Crystal record: Ba2Zn (Amm2)

Ba2Zn was built from Ba2Au (Amm2) by replacing Au by Zn.

The geometry is from r2SCAN (our DFT code, 500 eV cutoff) under symmetry constraints. Values from PBEsol (our DFT code) follow a separate relaxation.

Computing times, on virtual CPUs of a shared AMD EPYC server
Method | k-points | One run
r2SCAN (our DFT code) | 7×9×9 | 75 s on 1 CPU
PBEsol (our DFT code) | 7×9×9 | 44 s on 1 CPU
LAK (VASP) | 7×9×9 | not given
MS-B86bl (VASP) | 7×9×9 | not given
HSE06 (our DFT code) | 6×7×7 | 90 s on 4 CPUs
HISS (our DFT code) | 6×7×7 | 88 s on 4 CPUs
One run is the wall time to compute the 3-atom cell from scratch, at fixed geometry with those k-points, plus any analysis of its bands, orbitals and charges, which differs between methods.

The plasma energy is the unscreened one, from the bands' slopes on the Fermi surface, which was sampled on a fine grid of its own, and not on the k-mesh. It is not the plasmon's energy, which is shifted by transitions between bands. Among metals that have been measured, Drude fits to optical data mostly come within 10% of such values for simple and noble metals. They are up to about 40% lower for transition metals and their compounds, and lower still for strongly correlated ones. The mean over directions is a root mean square. The product ρλ of resistivity and mean free path follows from the Fermi surface alone, which was sampled on a fine grid of its own, and not on the k-mesh. It assumes one mean free path λ for all electrons, and gives neither ρ nor λ by itself. The smaller it is, the less resistivity a thin film's or wire's surfaces add. As a guide to real films it is rough: among metals that have been measured, fits to resistivity against thickness match it for some, and are larger for most, at times tenfold. The mean over directions is a harmonic one.

The crystal is orthorhombic (Amm2). Its primitive cell in extended XYZ format, in Å:
3
Lattice="5.4972 0 0 0 2.1222 6.0201 0 -2.1222 6.0201" pbc="T T T"
Ba 0 0 12.011
Ba 2.749 0 8.936
Zn 0 0 3.359

Method | Formation energy (eV/atom) | Volume per atom (Å³) | Drude plasma energy (mean over directions), in eV | Resistivity times mean free path, ρλ (mean over directions), in 10⁻¹⁶ Ω m²
r2SCAN | −0.056 | 46.82 | 2.49 | 29.1
PBEsol | −0.023 | 43.64 | 2.46 | 29.2

It has no band gap in r2SCAN, and the states at the Fermi level are mainly Ba d, Ba s and Zn p. It has none in HSE06 or HISS either. Local-orbital LDA in the program SIESTA disagrees on the volume per atom, giving 38.56 Å³.

At 0 K, PBEsol finds an imaginary vibration in a supercell of 324 atoms, which may only come from too few k-points.